Relaxed structures: W3MoS8

In W3MoS8, one S atom in 24 (site 2 of 4) was replaced by P, Cl or Sb. All runs used one cell of 36 atoms, in which the atoms and the lattice relaxed.

P substituting for S (site 2 of 4) in W3MoS8 (P-6m2), 1 in 24, relaxed in r2SCAN+D3(BJ):
{"group": "P31m", "cell": {"a": 5.5, "c": 24.582}, "sites": [["Mo", "1a", 0, 0, 0.999], ["Mo", "2b", "1/3", "2/3", 0.999], ["P", "1a", 0, 0, 0.6847], ["S", "1a", 0, 0, 0.1868], ["S", "1a", 0, 0, 0.3136], ["S", "1a", 0, 0, 0.8119], ["S", "2b", "1/3", "2/3", 0.1868], ["S", "2b", "1/3", "2/3", 0.3136], ["S", "2b", "1/3", "2/3", 0.6858], ["S", "2b", "1/3", "2/3", 0.8118], ["S", "3c", 0, 0.6663, 0.4388], ["S", "3c", 0, 0.6666, 0.9359], ["S", "3c", 0, 0.6667, 0.0621], ["S", "3c", 0, 0.6678, 0.5656], ["W", "1a", 0, 0, 0.5021], ["W", "2b", "1/3", "2/3", 0.5024], ["W", "3c", 0, 0.6667, 0.2502], ["W", "3c", 0, 0.6679, 0.7484]]}

P substituting for S (site 2 of 4) in W3MoS8 (P-6m2), 1 in 24, relaxed in rVV10:
{"group": "P31m", "cell": {"a": 5.58, "c": 24.775}, "sites": [["Mo", "1a", 0, 0, 0.9993], ["Mo", "2b", "1/3", "2/3", 0.9994], ["P", "1a", 0, 0, 0.6847], ["S", "1a", 0, 0, 0.1862], ["S", "1a", 0, 0, 0.3139], ["S", "1a", 0, 0, 0.8129], ["S", "2b", "1/3", "2/3", 0.1862], ["S", "2b", "1/3", "2/3", 0.3139], ["S", "2b", "1/3", "2/3", 0.6859], ["S", "2b", "1/3", "2/3", 0.8128], ["S", "3c", 0, 0.6664, 0.4377], ["S", "3c", 0, 0.6666, 0.9358], ["S", "3c", 0, 0.6667, 0.0629], ["S", "3c", 0, 0.6677, 0.5654], ["W", "1a", 0, 0, 0.5014], ["W", "2b", "1/3", "2/3", 0.5017], ["W", "3c", 0, 0.6667, 0.2501], ["W", "3c", 0, 0.6681, 0.7489]]}

Cl substituting for S (site 2 of 4) in W3MoS8 (P-6m2), 1 in 24, relaxed in r2SCAN+D3(BJ):
{"group": "P31m", "cell": {"a": 5.487, "c": 24.755}, "sites": [["Cl", "1a", 0, 0, 0.6845], ["Mo", "1a", 0, 0, 0.9999], ["Mo", "2b", "1/3", "2/3", 0.9998], ["S", "1a", 0, 0, 0.1866], ["S", "1a", 0, 0, 0.3127], ["S", "1a", 0, 0, 0.8114], ["S", "2b", "1/3", "2/3", 0.1866], ["S", "2b", "1/3", "2/3", 0.3127], ["S", "2b", "1/3", "2/3", 0.6868], ["S", "2b", "1/3", "2/3", 0.8152], ["S", "3c", 0, 0.6666, 0.0627], ["S", "3c", 0, 0.6666, 0.5632], ["S", "3c", 0, 0.6666, 0.437], ["S", "3c", 0, 0.667, 0.937], ["W", "1a", 0, 0, 0.5001], ["W", "2b", "1/3", "2/3", 0.5001], ["W", "3c", 0, 0.6543, 0.7511], ["W", "3c", 0, 0.6667, 0.2497]]}

Cl substituting for S (site 2 of 4) in W3MoS8 (P-6m2), 1 in 24, relaxed in rVV10:
{"group": "P31m", "cell": {"a": 5.566, "c": 24.925}, "sites": [["Cl", "1a", 0, 0, 0.6832], ["Mo", "1a", 0, 0, 0], ["Mo", "2b", "1/3", "2/3", 0], ["S", "1a", 0, 0, 0.1861], ["S", "1a", 0, 0, 0.3133], ["S", "1a", 0, 0, 0.812], ["S", "2b", "1/3", "2/3", 0.1861], ["S", "2b", "1/3", "2/3", 0.3133], ["S", "2b", "1/3", "2/3", 0.6863], ["S", "2b", "1/3", "2/3", 0.8158], ["S", "3c", 0, 0.6665, 0.5636], ["S", "3c", 0, 0.6666, 0.0633], ["S", "3c", 0, 0.6667, 0.4363], ["S", "3c", 0, 0.667, 0.9366], ["W", "1a", 0, 0, 0.5], ["W", "2b", "1/3", "2/3", 0.5], ["W", "3c", 0, 0.6548, 0.7512], ["W", "3c", 0, 0.6667, 0.2497]]}

Sb substituting for S (site 2 of 4) in W3MoS8 (P-6m2), 1 in 24, spin-polarized, relaxed in r2SCAN+D3(BJ):
{"group": "P31m", "cell": {"a": 5.5, "c": 25.116}, "sites": [["Mo", "1a", 0, 0, 0.0019], ["Mo", "2b", "1/3", "2/3", 0.0019], ["S", "1a", 0, 0, 0.1858], ["S", "1a", 0, 0, 0.3099], ["S", "1a", 0, 0, 0.8177], ["S", "2b", "1/3", "2/3", 0.1858], ["S", "2b", "1/3", "2/3", 0.3099], ["S", "2b", "1/3", "2/3", 0.6959], ["S", "2b", "1/3", "2/3", 0.8204], ["S", "3c", 0, 0.6654, 0.5567], ["S", "3c", 0, 0.6666, 0.0636], ["S", "3c", 0, 0.6669, 0.9401], ["S", "3c", 0, 0.6672, 0.4326], ["Sb", "1a", 0, 0, 0.676], ["W", "1a", 0, 0, 0.495], ["W", "2b", "1/3", "2/3", 0.4945], ["W", "3c", 0, 0.6626, 0.7579], ["W", "3c", 0, "2/3", 0.2479]]}

Sb substituting for S (site 2 of 4) in W3MoS8 (P-6m2), 1 in 24, spin-polarized, relaxed in rVV10 (doubtful):
{"group": "P31m", "cell": {"a": 5.58, "c": 25.302}, "sites": [["Mo", "1a", 0, 0, 0.0022], ["Mo", "2b", "1/3", "2/3", 0.0022], ["S", "1a", 0, 0, 0.1853], ["S", "1a", 0, 0, 0.3104], ["S", "1a", 0, 0, 0.8188], ["S", "2b", "1/3", "2/3", 0.1853], ["S", "2b", "1/3", "2/3", 0.3104], ["S", "2b", "1/3", "2/3", 0.6959], ["S", "2b", "1/3", "2/3", 0.8211], ["S", "3c", 0, 0.6653, 0.5567], ["S", "3c", 0, 0.6666, 0.0644], ["S", "3c", 0, 0.6669, 0.94], ["S", "3c", 0, 0.6672, 0.4316], ["Sb", "1a", 0, 0, 0.6749], ["W", "1a", 0, 0, 0.4944], ["W", "2b", "1/3", "2/3", 0.494], ["W", "3c", 0, 0.6643, 0.7582], ["W", "3c", 0, 0.6667, 0.2479]]}
